Relaxed structures: TiCoSi

In TiCoSi, one Co atom in 9 was replaced by Li, Ag or Cd. All runs used one cell of 27 atoms, in which the atoms and the lattice relaxed.

TiCoSi (P-62m), relaxed in HSEsol:
{"group": "P-62m", "cell": {"a": 5.897, "c": 3.668}, "sites": [["Co", "3g", 0, 0.2418, 0.5], ["Si", "1a", 0, 0, 0], ["Si", "2d", "1/3", "2/3", 0.5], ["Ti", "3f", 0, 0.5635, 0]]}

Li substituting for Co in TiCoSi (P-62m), 1 in 9, relaxed in r2SCAN:
27
Lattice="-6.0614 0 -3.6874 3.0304 5.1757 -3.6871 3.0304 -5.1757 -3.6871" pbc="T T T"
Co 0.726 -1.267 -9.18
Co 0.726 1.267 -9.18
Ti -1.338 -2.27 -7.409
Si -0.089 0 -7.385
Ti 2.526 0 -7.354
Ti -1.338 2.27 -7.409
Co 0.738 -1.247 -5.57
Co 4.567 0 -5.635
Co 0.738 1.247 -5.57
Si -0.044 -3.402 -5.519
Si 2.997 -1.757 -5.539
Si -3.018 -1.706 -5.532
Si -3.018 1.706 -5.532
Si 2.997 1.757 -5.539
Si -0.044 3.402 -5.519
Co -1.448 0 -5.448
Ti -1.328 -2.201 -3.697
Si -5.985 0 -3.664
Ti -3.456 0 -3.668
Si 0.13 0 -3.703
Ti 2.708 0 -3.711
Ti -1.328 2.201 -3.697
Ti 1.697 -2.91 -3.642
Ti 1.697 2.91 -3.642
Co 0.781 -1.268 -1.847
Li -1.378 0 -1.83
Co 0.781 1.268 -1.847

Li substituting for Co in TiCoSi (P-62m), 1 in 9, relaxed in PBEsol:
27
Lattice="-6.0431 0 -3.6583 3.0216 5.1667 -3.6585 3.0216 -5.1667 -3.6585" pbc="T T T"
Co 0.722 -1.262 -9.107
Co 0.722 1.262 -9.107
Ti -1.329 -2.264 -7.35
Ti -1.329 2.264 -7.35
Si -0.102 0 -7.328
Ti 2.502 0 -7.299
Co 4.555 0 -5.598
Si -0.042 -3.398 -5.473
Si -3.007 -1.702 -5.487
Si 2.99 -1.75 -5.498
Co 0.737 -1.244 -5.531
Co 0.737 1.244 -5.531
Si -3.007 1.702 -5.487
Si 2.99 1.75 -5.498
Si -0.042 3.398 -5.473
Co -1.441 0 -5.403
Ti -1.316 -2.184 -3.664
Si 0.132 0 -3.673
Ti 2.696 0 -3.682
Ti -1.316 2.184 -3.664
Ti 1.7 -2.916 -3.616
Si -5.965 0 -3.641
Ti -3.453 0 -3.632
Ti 1.7 2.916 -3.616
Co 0.775 -1.264 -1.834
Li -1.384 0 -1.815
Co 0.775 1.264 -1.834

Li substituting for Co in TiCoSi (P-62m), 1 in 9, relaxed in HSE06:
27
Lattice="-6.0316 0 -3.677 3.015 5.1476 -3.6758 3.015 -5.1476 -3.6758" pbc="T T T"
Co 0.722 -1.263 -9.147
Co 0.722 1.263 -9.147
Ti -1.336 -2.263 -7.392
Si -0.073 0 -7.358
Ti -1.336 2.263 -7.392
Ti 2.537 0 -7.318
Co 4.539 0 -5.617
Si -0.039 -3.389 -5.508
Si 2.971 -1.758 -5.519
Si -3.008 -1.696 -5.524
Co 0.728 -1.241 -5.549
Co 0.728 1.241 -5.549
Si -3.008 1.696 -5.524
Si 2.971 1.758 -5.519
Si -0.039 3.389 -5.508
Co -1.446 0 -5.426
Ti -1.331 -2.202 -3.701
Ti -3.422 0 -3.675
Si 0.125 0 -3.696
Ti 2.693 0 -3.705
Ti -1.331 2.202 -3.701
Ti 1.676 -2.89 -3.622
Si -5.95 0 -3.64
Ti 1.676 2.89 -3.622
Co 0.783 -1.268 -1.838
Li -1.353 0 -1.822
Co 0.783 1.268 -1.838

Ag substituting for Co in TiCoSi (P-62m), 1 in 9, relaxed in r2SCAN:
27
Lattice="-6.0981 0 -3.7106 3.0463 5.1873 -3.706 3.0463 -5.1873 -3.706" pbc="T T T"
Si 0.091 0 -11.045
Co 0.717 -1.267 -9.217
Co 0.717 1.267 -9.217
Ti -1.342 -2.28 -7.492
Ti -1.342 2.28 -7.492
Si -0.112 0 -7.423
Ti 2.482 0 -7.372
Si -2.995 -1.718 -5.573
Si 3.015 -1.749 -5.574
Co 0.748 -1.251 -5.611
Co 4.584 0 -5.626
Co 0.748 1.251 -5.611
Si -2.995 1.718 -5.573
Si 3.015 1.749 -5.574
Si -0.106 -3.364 -5.549
Co -1.443 0 -5.488
Si -0.106 3.364 -5.549
Si 0.178 0 -3.756
Ti 1.699 -2.895 -3.659
Ti -1.338 -2.194 -3.69
Ti -3.498 0 -3.742
Ti 2.754 0 -3.724
Ti -1.338 2.194 -3.69
Ti 1.699 2.895 -3.659
Co 0.835 -1.289 -1.864
Co 0.835 1.289 -1.864
Ag -1.481 0 -1.81

Ag substituting for Co in TiCoSi (P-62m), 1 in 9, relaxed in PBEsol:
27
Lattice="-6.0824 0 -3.6825 3.0383 5.1761 -3.6778 3.0383 -5.1761 -3.6778" pbc="T T T"
Si 0.096 0 -10.967
Co 0.711 -1.261 -9.142
Co 0.711 1.261 -9.142
Ti -1.335 -2.273 -7.437
Si -0.128 0 -7.366
Ti -1.335 2.273 -7.437
Ti 2.456 0 -7.32
Co 0.748 -1.247 -5.574
Co 4.573 0 -5.594
Co 0.748 1.247 -5.574
Si -0.108 -3.357 -5.504
Si -2.984 -1.713 -5.53
Si 3.01 -1.742 -5.535
Si -2.984 1.713 -5.53
Si 3.01 1.742 -5.535
Si -0.108 3.357 -5.504
Co -1.436 0 -5.441
Ti -1.328 -2.176 -3.656
Ti -3.494 0 -3.708
Si 0.182 0 -3.724
Ti 2.744 0 -3.696
Ti -1.328 2.176 -3.656
Ti 1.702 -2.896 -3.635
Ti 1.702 2.896 -3.635
Co 0.83 -1.282 -1.849
Ag -1.482 0 -1.791
Co 0.83 1.282 -1.849

Ag substituting for Co in TiCoSi (P-62m), 1 in 9, relaxed in HSE06:
27
Lattice="-6.0764 0 -3.6969 3.0351 5.1638 -3.6919 3.0351 -5.1638 -3.6919" pbc="T T T"
Si 0.098 0 -10.986
Co 0.714 -1.264 -9.174
Co 0.714 1.264 -9.174
Ti -1.344 -2.278 -7.473
Ti -1.344 2.278 -7.473
Si -0.107 0 -7.394
Ti 2.482 0 -7.337
Si 2.992 -1.752 -5.551
Si -2.985 -1.707 -5.558
Co 0.738 -1.241 -5.59
Co 4.563 0 -5.606
Co 0.738 1.241 -5.59
Si -2.985 1.707 -5.558
Si 2.992 1.752 -5.551
Si -0.104 -3.343 -5.533
Co -1.437 0 -5.461
Si -0.104 3.343 -5.533
Ti -1.338 -2.189 -3.687
Ti -3.474 0 -3.73
Si 0.183 0 -3.747
Ti 2.749 0 -3.718
Ti -1.338 2.189 -3.687
Ti 1.683 -2.878 -3.634
Ti 1.683 2.878 -3.634
Co 0.847 -1.296 -1.859
Co 0.847 1.296 -1.859
Ag -1.472 0 -1.796

Cd substituting for Co in TiCoSi (P-62m), 1 in 9, relaxed in r2SCAN:
27
Lattice="-6.1249 0 -3.7214 3.0582 5.1897 -3.7143 3.0582 -5.1897 -3.7143" pbc="T T T"
Si 0.125 0 -11.033
Co 0.713 -1.27 -9.22
Co 0.713 1.27 -9.22
Ti -1.354 -2.28 -7.537
Ti -1.354 2.28 -7.537
Si -0.131 0 -7.438
Ti 2.458 0 -7.39
Si -0.145 -3.329 -5.561
Si -3 -1.72 -5.593
Si 3.026 -1.748 -5.595
Co 0.758 -1.252 -5.637
Co 4.602 0 -5.648
Co 0.758 1.252 -5.637
Si -3 1.72 -5.593
Si 3.026 1.748 -5.595
Si -0.145 3.329 -5.561
Co -1.446 0 -5.493
Ti -3.51 0 -3.76
Si 0.217 0 -3.789
Ti 1.702 -2.888 -3.67
Ti -1.355 -2.18 -3.682
Ti 2.781 0 -3.73
Ti -1.355 2.18 -3.682
Ti 1.702 2.888 -3.67
Co 0.845 -1.29 -1.866
Co 0.845 1.29 -1.866
Cd -1.469 0 -1.801

Cd substituting for Co in TiCoSi (P-62m), 1 in 9, relaxed in PBEsol:
27
Lattice="-6.1095 0 -3.693 3.0503 5.1774 -3.6857 3.0503 -5.1774 -3.6857" pbc="T T T"
Si 0.131 0 -10.957
Co 0.707 -1.264 -9.145
Co 0.707 1.264 -9.145
Ti -1.347 -2.274 -7.482
Ti -1.347 2.274 -7.482
Si -0.147 0 -7.38
Ti 2.434 0 -7.339
Si 3.021 -1.739 -5.555
Co 0.759 -1.248 -5.599
Co 4.591 0 -5.614
Co 0.759 1.248 -5.599
Si 3.021 1.739 -5.555
Si -0.148 -3.32 -5.515
Si -2.989 -1.713 -5.549
Si -2.989 1.713 -5.549
Si -0.148 3.32 -5.515
Co -1.438 0 -5.445
Si 0.22 0 -3.756
Ti -3.505 0 -3.722
Ti 2.77 0 -3.701
Ti 1.705 -2.887 -3.646
Ti -1.345 -2.163 -3.647
Ti -1.345 2.163 -3.647
Ti 1.705 2.887 -3.646
Co 0.839 -1.283 -1.851
Co 0.839 1.283 -1.851
Cd -1.474 0 -1.782

Cd substituting for Co in TiCoSi (P-62m), 1 in 9, relaxed in HSEsol:
27
Lattice="-6.0487 0 -3.6925 3.0199 5.1239 -3.6852 3.0199 -5.1239 -3.6852" pbc="T T T"
Si 0.123 0 -10.93
Co 0.705 -1.254 -9.146
Co 0.705 1.254 -9.146
Ti -1.337 -2.257 -7.486
Ti -1.337 2.257 -7.486
Si -0.115 0 -7.378
Ti 2.443 0 -7.323
Si -2.963 -1.696 -5.561
Co 0.737 -1.23 -5.587
Co 4.545 0 -5.591
Co 0.737 1.23 -5.587
Si -2.963 1.696 -5.561
Si -0.14 -3.286 -5.521
Si 2.978 -1.737 -5.547
Si 2.978 1.737 -5.547
Si -0.14 3.286 -5.521
Co -1.421 0 -5.446
Si 0.214 0 -3.761
Ti -1.348 -2.16 -3.663
Ti -3.454 0 -3.743
Ti 2.746 0 -3.712
Ti -1.348 2.16 -3.663
Ti 1.671 -2.854 -3.633
Ti 1.671 2.854 -3.633
Co 0.841 -1.278 -1.849
Cd -1.442 0 -1.787
Co 0.841 1.278 -1.849

Cd substituting for Co in TiCoSi (P-62m), 1 in 9, relaxed in HSE06:
27
Lattice="-6.0947 0 -3.7158 3.0431 5.1626 -3.7088 3.0431 -5.1626 -3.7088" pbc="T T T"
Si 0.126 0 -10.995
Co 0.712 -1.266 -9.201
Co 0.712 1.266 -9.201
Ti -1.348 -2.272 -7.531
Ti -1.348 2.272 -7.531
Si -0.115 0 -7.426
Ti 2.462 0 -7.367
Si -0.138 -3.312 -5.557
Si 3.001 -1.752 -5.582
Si -2.988 -1.709 -5.594
Co 0.743 -1.242 -5.626
Co 4.577 0 -5.629
Co 0.743 1.242 -5.626
Si -2.988 1.709 -5.594
Si 3.001 1.752 -5.582
Si -0.138 3.312 -5.557
Co -1.435 0 -5.482
Ti -3.482 0 -3.768
Si 0.214 0 -3.791
Ti 1.684 -2.875 -3.655
Ti -1.357 -2.177 -3.69
Ti 2.764 0 -3.734
Ti -1.357 2.177 -3.69
Ti 1.684 2.875 -3.655
Co 0.85 -1.29 -1.863
Co 0.85 1.29 -1.863
Cd -1.45 0 -1.798
